Crystal record: Dy5Ni2Cd4 (Pbam)

The starting structure is that of Dy5Pd2In4 (Pbam), with Pd replaced by Ni, and In replaced by Cd.

Method
VASP relaxed the atoms and the lattice in PBE, with PBE PAW potentials (Ni_pv, Cd, Dy_3), a 520 eV cutoff, Gaussian smearing of 0.1 eV and 4×2×7 k-points along the computed cell's own vectors. The spins are collinear and spin–orbit coupling is left out, so no moment has an orbital part. An atom's moment is the part within a sphere round it, so the atoms' moments needn't add up to the cell's.

Computing times, on virtual CPUs of a shared Intel Xeon server
Method | k-points | Work | Runs | Total CPU time
PBE (VASP) | 4×2×7 | 1 cell of 22 atoms, relaxed | 5 | 22 h
A total includes any relaxation, mostly from another method's geometry, and further runs for band edges, spin states, other properties or references, whose cells and meshes can differ.

The 4f electrons of Dy are frozen in the core, as in Dy³⁺, so no computed moment includes theirs. By Hund's rules the free ion has 10 μB, from spin and orbit together, and a crystal's field can lower that. The PBE formation energy is against the pure elements, each relaxed by the same method, and has no fitted corrections. In a test on known compounds, such values lay typically 0.05 eV per atom from measured enthalpies, and over 0.18 in one case of ten. It doesn't show whether the crystal is stable against other compounds.

Results
Property | Method and value
Net spin moment of the 22-atom cell, without the 4f electrons of Dy | PBE gives 0.00 μB
Formation energy | PBE gives −0.400 eV/atom
Volume | PBE gives 23.16 Å³ per atom

In PBE the state given has no atom with a moment of 0.1 μB or more, and no gap or one of under 0.1 eV. Its spins started with sizes of 1.5 μB on Ni. The crystal was first relaxed from a start with parallel spins, and two other patterns of signs were then tried at that geometry. Both ended with much the same moments as the first. An order that wasn't tried may lie lower. The relaxation kept the symmetry of the atoms and their starting spins. Any distortions of under 0.02 Å were then averaged out.

Structure
The crystal is orthorhombic (Pbam). Its 22-atom cell in extended XYZ format, in Å:
22
Lattice="7.8819 0 0 0 18.0538 0 0 0 3.5811" pbc="T T T"
Ni 4.185 3.559 1.791
Ni 3.697 14.495 1.791
Ni 7.638 12.586 1.791
Ni 0.244 5.468 1.791
Cd 5.594 16.816 1.791
Cd 2.288 1.238 1.791
Cd 6.229 7.789 1.791
Cd 1.653 10.265 1.791
Cd 4.475 11.745 1.791
Cd 3.407 6.309 1.791
Cd 7.348 2.718 1.791
Cd 0.534 15.336 1.791
Dy 3.941 9.027 0
Dy 0 0 0
Dy 5.915 5.04 0
Dy 1.967 13.014 0
Dy 5.908 14.067 0
Dy 1.974 3.987 0
Dy 4.848 1.605 0
Dy 3.034 16.448 0
Dy 6.975 10.632 0
Dy 0.907 7.421 0

Spin moments in μB, without the 4f electrons of Dy, in the same order of atoms:
PBE: 0.00 0.00 0.00 0.00 0.00 0.00 0.00 0.00 0.00 0.00 0.00 0.00 0.00 0.00 0.00 0.00 0.00 0.00 0.00 0.00 0.00 0.00